Relaxed structures: Fe3SnSi

Biaxial strain was applied to Fe3SnSi in the (0001) plane. Positive strain is tensile. The atoms and the rest of the lattice relaxed, so that the only stress is the imposed one.

Fe3SnSi (R3m), -1% biaxial strain in the (0001) plane, spin-polarized, relaxed in PBE (VASP):
{"group": "R3m", "cell": {"a": 5.074, "c": 19.074}, "sites": [["Fe", "9b", 0.1687, 0.3374, 0.4453], ["Fe", "9b", 0.1751, 0.3503, 0.225], ["Si", "3a", 0, 0, 0.6693], ["Si", "3a", 0, 0, 0.8824], ["Sn", "3a", 0, 0, 0.1042], ["Sn", "3a", 0, 0, 0.3333]]}

Fe3SnSi (R3m), +1% biaxial strain in the (0001) plane, spin-polarized, relaxed in PBE (VASP):
{"group": "R3m", "cell": {"a": 5.177, "c": 18.881}, "sites": [["Fe", "9b", 0.1691, 0.3382, 0.4453], ["Fe", "9b", 0.1768, 0.3536, 0.2247], ["Si", "3a", 0, 0, 0.6696], ["Si", "3a", 0, 0, 0.8829], ["Sn", "3a", 0, 0, 0.1044], ["Sn", "3a", 0, 0, 0.3331]]}

Fe3SnSi (R3m), +2% biaxial strain in the (0001) plane, spin-polarized, relaxed in PBE (VASP):
{"group": "R3m", "cell": {"a": 5.228, "c": 18.774}, "sites": [["Fe", "9b", 0.0054, 0.5027, 0.888], ["Fe", "9b", 0.0221, 0.5111, 0.1088], ["Si", "3a", 0, 0, 0.117], ["Si", "3a", 0, 0, 0.3301], ["Sn", "3a", 0, 0, 0.6671], ["Sn", "3a", 0, 0, 0.8956]]}

Fe3SnSi (R3m), +2% biaxial strain in the (0001) plane, other dimensions held, spin-polarized, relaxed in PBE (VASP):
{"group": "R3m", "cell": {"a": 5.228, "c": 18.981}, "sites": [["Fe", "9b", 0.0045, 0.5023, 0.8881], ["Fe", "9b", 0.0221, 0.5111, 0.1087], ["Si", "3a", 0, 0, 0.118], ["Si", "3a", 0, 0, 0.33], ["Sn", "3a", 0, 0, 0.6672], ["Sn", "3a", 0, 0, 0.8943]]}
